Relaxed structures: ZrPtP2Cl2

In ZrPtP2Cl2, every Cl atom was replaced by F, Br or I. Each began in the structure of ZrPtP2Cl2, and the atoms and the lattice relaxed within its symmetry.

ZrPtP2Br2 (Pm), unstable to distortion according to a learned potential, relaxed in PBE+D3(BJ) (VASP):
{"group": "Pm", "cell": {"a": 4.404, "b": 3.99, "c": 7.439, "beta": 91.55}, "sites": [["Br", "1a", 0.3698, 0, 0.6033], ["Br", "1b", 0.8697, 0.5, 0.8082], ["P", "1a", 0.7197, 0, 0.1498], ["P", "1b", 0.9188, 0.5, 0.3042], ["Pt", "1b", 0.3964, 0.5, 0.1948], ["Zr", "1a", 0.2256, 0, 0.9398]]}

ZrPtP2Br2 (Pm), held on the lattice of ZrPtP2Cl2, relaxed in PBE+D3(BJ) (VASP):
{"group": "Pm", "cell": {"a": 4.45, "b": 3.933, "c": 7.132, "beta": 93.1}, "sites": [["Br", "1a", 0.3624, 0, 0.5923], ["Br", "1b", 0.8647, 0.5, 0.7996], ["P", "1a", 0.7276, 0, 0.1507], ["P", "1b", 0.9254, 0.5, 0.314], ["Pt", "1b", 0.3982, 0.5, 0.2029], ["Zr", "1a", 0.2217, 0, 0.9405]]}
